Cubic SrMg2In from first principles

The starting structure is a calculated one from the Alexandria database (agm003180203).

The geometry is from r2SCAN (our DFT code, 500 eV cutoff) under symmetry constraints. Values from the hybrid HSE06 (our DFT code) follow a separate relaxation.

Computing times, on virtual CPUs of a shared Intel Xeon server
Method | k-points | One run
r2SCAN (our DFT code) | 8×8×8 | 77 s on 1 CPU
r2SCAN (VASP) | 8×8×8 | not given
rSCAN (VASP) | 8×8×8 | not given
HSE06 (our DFT code) | 7×7×7 | 91 s on 4 CPUs
HISS (our DFT code) | 7×7×7 | 87 s on 4 CPUs
One run is the wall time to compute the 4-atom cell from scratch, at fixed geometry with those k-points, plus any analysis of its bands, orbitals and charges, which differs between methods.

The plasma energy is the unscreened one, from the bands' slopes on the Fermi surface, which was sampled on a fine grid of its own, and not on the k-mesh. It is not the plasmon's energy, which is shifted by transitions between bands. Among metals that have been measured, Drude fits to optical data mostly come within 10% of such values for simple and noble metals. They are up to about 40% lower for transition metals and their compounds, and lower still for strongly correlated ones. The product ρλ of resistivity and mean free path follows from the Fermi surface alone, which was sampled on a fine grid of its own, and not on the k-mesh. It assumes one mean free path λ for all electrons, and gives neither ρ nor λ by itself. The smaller it is, the less resistivity a thin film's or wire's surfaces add. As a guide to real films it is rough: among metals that have been measured, fits to resistivity against thickness match it for some, and are larger for most, at times tenfold. HSE06 tends to make a metal's bands too wide and its moments too large, so a GGA is often nearer to measurement.

{"space_group": "F-43m (No. 216)", "abc_angstrom": [7.575, 7.575, 7.575], "angles": [90, 90, 90], "sites": [["Mg", "4b", 0, 0, 0.5], ["Mg", "4c", 0.25, 0.25, 0.25], ["Sr", "4a", 0, 0, 0], ["In", "4d", 0.25, 0.25, 0.75]]}

At 0 K, r2SCAN finds no imaginary vibration at the zone centre.

Property | Method and value
Formation energy (eV/atom) | r2SCAN gives −0.218, HSE06 gives −0.192
Volume per atom (Å³) | r2SCAN gives 27.16, HSE06 gives 27.34
Drude plasma energy (mean over directions), in eV | r2SCAN gives 5.13
Resistivity times mean free path, ρλ (mean over directions), in 10⁻¹⁶ Ω m² | r2SCAN gives 17.5

It has no band gap in r2SCAN. It has none in HSE06 or HISS either. LDA in the program Quantum ESPRESSO disagrees on the volume per atom, giving 25.12 Å³.